Relaxed structures: Co3Ag3Cu2

The amount of Mn in Co3Ag3Cu2 was varied, by putting it in place of one Cu atom (next to 6 Co and 6 Cu) in cells of 32 and 16 atoms. In each cell the atoms and the lattice relaxed.

Co3Ag3Cu2 (R3m), spin-polarized, relaxed in PBEsol:
{"group": "R3m", "cell": {"a": 2.653, "c": 51.76}, "sites": [["Ag", "3a", 0, 0, 0.1289], ["Ag", "3a", 0, 0, 0.3761], ["Ag", "3a", 0, 0, 0.9944], ["Co", "3a", 0, 0, 0.2488], ["Co", "3a", 0, 0, 0.5054], ["Co", "3a", 0, 0, 0.6173], ["Cu", "3a", 0, 0, 0.7526], ["Cu", "3a", 0, 0, 0.8766]]}

Mn substituting for Cu (next to 6 Co and 6 Cu) in Co3Ag3Cu2 (R3m), 12.5% Mn, spin-polarized, relaxed in r2SCAN:
{"group": "R3m", "cell": {"a": 5.368, "c": 52.556}, "sites": [["Ag", "3a", 0, 0, 0.1296], ["Ag", "3a", 0, 0, 0.3768], ["Ag", "3a", 0, 0, 0.9942], ["Ag", "9b", 0.0004, 0.5002, 0.1278], ["Ag", "9b", 0.0005, 0.5002, 0.9949], ["Ag", "9b", 0.1667, 0.3334, 0.7094], ["Co", "3a", 0, 0, 0.2478], ["Co", "3a", 0, 0, 0.5053], ["Co", "3a", 0, 0, 0.6179], ["Co", "9b", 0.0123, 0.5061, 0.2495], ["Co", "9b", 0.0195, 0.5098, 0.505], ["Co", "9b", 0.1683, 0.3365, 0.9508], ["Cu", "3a", 0, 0, 0.752], ["Cu", "9b", 0.0042, 0.5021, 0.7523], ["Cu", "9b", 0.1669, 0.3339, 0.2098], ["Mn", "3a", 0, 0, 0.8781]]}

Mn substituting for Cu (next to 6 Co and 6 Cu) in Co3Ag3Cu2 (R3m), 12.5% Mn, spin-polarized, relaxed in PBEsol:
{"group": "R3m", "cell": {"a": 5.315, "c": 51.678}, "sites": [["Ag", "3a", 0, 0, 0.0055], ["Ag", "3a", 0, 0, 0.6238], ["Ag", "3a", 0, 0, 0.8709], ["Ag", "9b", 0.1667, 0.3334, 0.9572], ["Ag", "9b", 0.1667, 0.3334, 0.2045], ["Ag", "9b", 0.1668, 0.3336, 0.3389], ["Co", "3a", 0, 0, 0.3824], ["Co", "3a", 0, 0, 0.4944], ["Co", "3a", 0, 0, 0.7514], ["Co", "9b", 0.1678, 0.3356, 0.7162], ["Co", "9b", 0.1697, 0.3395, 0.0846], ["Co", "9b", 0.1702, 0.3404, 0.8278], ["Cu", "3a", 0, 0, 0.2474], ["Cu", "9b", 0.1669, 0.3338, 0.4569], ["Cu", "9b", 0.167, 0.334, 0.5807], ["Mn", "3a", 0, 0, 0.1236]]}

Mn substituting for Cu (next to 6 Co and 6 Cu) in Co3Ag3Cu2 (R3m), 25% Mn, spin-polarized, relaxed in r2SCAN:
16
Lattice="-1.348 2.3348 0 1.348 2.3348 0 0 -1.5565 -34.9038" pbc="T T T"
Ag 0 3.113 -34.62
Co 0 0 -32.33
Co 0 1.557 -30.478
Mn 0 3.113 -28.417
Co 0 0 -26.44
Ag 0 1.557 -24.171
Cu 0 3.113 -21.936
Ag 0 0 -19.697
Ag 0 1.557 -17.171
Co 0 3.113 -14.872
Co 0 0 -13.05
Cu 0 1.557 -11.019
Co 0 3.113 -9.017
Ag 0 0 -6.731
Cu 0 1.557 -4.488
Ag 0 3.113 -2.245

Mn substituting for Cu (next to 6 Co and 6 Cu) in Co3Ag3Cu2 (R3m), 25% Mn, spin-polarized, relaxed in PBEsol:
16
Lattice="-1.3338 2.3103 0 1.3338 2.3103 0 0 -1.5402 -34.1499" pbc="T T T"
Ag 0 3.08 -33.803
Co 0 0 -31.549
Co 0 1.54 -29.72
Mn 0 3.08 -27.777
Co 0 0 -26.018
Ag 0 1.54 -23.752
Cu 0 3.08 -21.535
Ag 0 0 -19.312
Ag 0 1.54 -16.827
Co 0 3.08 -14.572
Co 0 0 -12.763
Cu 0 1.54 -10.758
Co 0 3.08 -8.81
Ag 0 0 -6.579
Cu 0 1.54 -4.362
Ag 0 3.08 -2.138
